Relaxed structures: InSb

Films of InSb were cut with (001), (100), (110) or (101) faces. Each has the bulk's composition, and bare surfaces. The in-plane lattice was held at the bulk's, and all atoms relaxed.

The (001) surface of InSb (P42/mnm), 11.6 Å film, relaxed in r2SCAN:
20
Lattice="7.9991 0 0 0 7.9991 0 0 0 22.2695" pbc="T T F"
Sb 2.449 2.449 6.24
Sb 5.55 5.55 6.24
In 5.136 2.863 7.002
In 2.863 5.136 7.002
In 1.498 1.498 8.717
In 6.501 6.501 8.717
Sb 6.608 1.391 8.847
Sb 1.391 6.608 8.847
Sb 2.542 2.542 11.135
In 5.413 2.586 11.135
In 2.586 5.413 11.135
Sb 5.457 5.457 11.135
Sb 6.608 1.391 13.422
Sb 1.391 6.608 13.422
In 1.498 1.498 13.553
In 6.501 6.501 13.553
In 5.136 2.863 15.267
In 2.863 5.136 15.267
Sb 2.449 2.449 16.03
Sb 5.55 5.55 16.03

The (001) surface of InSb (P42/mnm), 11.6 Å film, relaxed in PBEsol:
20
Lattice="7.9591 0 0 0 7.9591 0 0 0 22.2695" pbc="T T F"
Sb 2.439 2.439 6.265
Sb 5.52 5.52 6.265
In 5.11 2.849 7.05
In 2.849 5.11 7.05
In 1.501 1.501 8.732
In 6.458 6.458 8.732
Sb 6.59 1.37 8.866
Sb 1.37 6.59 8.866
Sb 2.538 2.538 11.135
In 5.393 2.567 11.135
In 2.567 5.393 11.135
Sb 5.421 5.421 11.135
Sb 6.59 1.37 13.403
Sb 1.37 6.59 13.403
In 1.501 1.501 13.537
In 6.458 6.458 13.537
In 5.11 2.849 15.219
In 2.849 5.11 15.219
Sb 2.439 2.439 16.005
Sb 5.52 5.52 16.005

The (100) surface of InSb (P42/mnm), 11.9 Å film, relaxed in r2SCAN:
12
Lattice="7.9991 0 0 0 4.6494 0 0 0 22.1201" pbc="T T F"
Sb 1.546 0 6.271
In 6.931 0 7.18
Sb 5.362 2.325 7.539
In 2.361 2.325 7.694
In 5.347 2.325 10.42
Sb 2.486 2.325 10.562
Sb 6.485 0 11.558
In 1.347 0 11.7
In 6.36 0 14.426
Sb 1.363 0 14.581
In 2.931 2.325 14.94
Sb 5.545 2.325 15.849

The (100) surface of InSb (P42/mnm), 11.9 Å film, relaxed in PBEsol:
12
Lattice="7.9591 0 0 0 4.6341 0 0 0 22.1201" pbc="T T F"
Sb 1.518 0 6.395
In 6.851 0 7.248
Sb 5.269 2.317 7.495
In 2.3 2.317 7.821
In 5.405 2.317 10.352
Sb 2.569 2.317 10.656
Sb 6.549 0 11.464
In 1.425 0 11.768
In 6.279 0 14.299
Sb 1.289 0 14.625
In 2.872 2.317 14.872
Sb 5.498 2.317 15.725

The (110) surface of InSb (P42/mnm), 8.4 Å film, relaxed in r2SCAN:
12
Lattice="4.6494 0 0 0 11.3124 0 0 0 20.2705" pbc="T T F"
In 0 0 6.45
Sb 2.325 5.656 6.475
In 0 5.656 8.03
Sb 2.325 0 8.184
In 2.325 2.089 10.135
Sb 0 3.66 10.135
Sb 0 7.653 10.135
In 2.325 9.224 10.135
Sb 2.325 0 12.086
In 0 5.656 12.241
In 0 0 13.821
Sb 2.325 5.656 13.796

The (110) surface of InSb (P42/mnm), 8.4 Å film, relaxed in PBEsol:
12
Lattice="4.6341 0 0 0 11.2558 0 0 0 20.2705" pbc="T T F"
In 0 0 6.516
Sb 2.317 5.628 6.48
In 0 5.628 8.017
Sb 2.317 0 8.228
In 2.317 2.111 10.135
Sb 0 3.672 10.135
Sb 0 7.584 10.135
In 2.317 9.145 10.135
Sb 2.317 0 12.043
In 0 5.628 12.254
In 0 0 13.754
Sb 2.317 5.628 13.791

The (101) surface of InSb (P42/mnm), 12.0 Å film, relaxed in r2SCAN:
24
Lattice="7.9991 0 0 0 9.2521 0 0 0 22.4625" pbc="T T F"
Sb 5.376 1.001 6.071
Sb 6.623 5.627 6.071
In 2.882 1.093 7.265
In 1.117 5.719 7.265
In 5.792 3.396 7.641
In 6.206 8.022 7.641
Sb 2.905 3.775 8.225
Sb 1.095 8.401 8.225
Sb 6.833 3.122 10.286
Sb 5.166 7.748 10.286
In 1.65 3.552 10.784
In 2.349 8.179 10.784
In 5.65 0.952 11.679
In 6.349 5.578 11.679
Sb 2.833 1.383 12.177
Sb 1.166 6.009 12.177
Sb 6.904 0.729 14.237
Sb 5.094 5.355 14.237
In 1.793 1.109 14.822
In 2.207 5.735 14.822
In 6.882 3.412 15.197
In 5.117 8.038 15.197
Sb 1.376 3.504 16.392
Sb 2.623 8.13 16.392

The (101) surface of InSb (P42/mnm), 12.0 Å film, relaxed in PBEsol:
24
Lattice="7.9591 0 0 0 9.2099 0 0 0 22.4625" pbc="T T F"
Sb 5.376 0.979 6.09
Sb 6.563 5.584 6.09
In 2.894 0.981 7.294
In 1.085 5.586 7.294
In 5.744 3.364 7.659
In 6.195 7.969 7.659
Sb 2.878 3.658 8.237
Sb 1.102 8.263 8.237
Sb 6.784 3.134 10.289
Sb 5.155 7.739 10.289
In 1.632 3.509 10.787
In 2.348 8.114 10.787
In 5.611 0.975 11.676
In 6.327 5.58 11.676
Sb 2.804 1.35 12.174
Sb 1.175 5.955 12.174
Sb 6.857 0.826 14.225
Sb 5.081 5.431 14.225
In 1.764 1.12 14.804
In 2.215 5.725 14.804
In 6.874 3.503 15.169
In 5.065 8.108 15.169
Sb 1.396 3.505 16.373
Sb 2.583 8.11 16.373
